Relaxed structures: YN

In YN, every Y atom was replaced by Al or In. Each began in the structure of YN, and the atoms and the lattice relaxed within its symmetry.

InN (Fm-3m), held on the lattice of YN, relaxed in r2SCAN (VASP):
{"group": "Fm-3m", "cell": {"a": 4.896}, "sites": [["In", "4a", 0, 0, 0], ["N", "4b", 0, 0, 0.5]]}
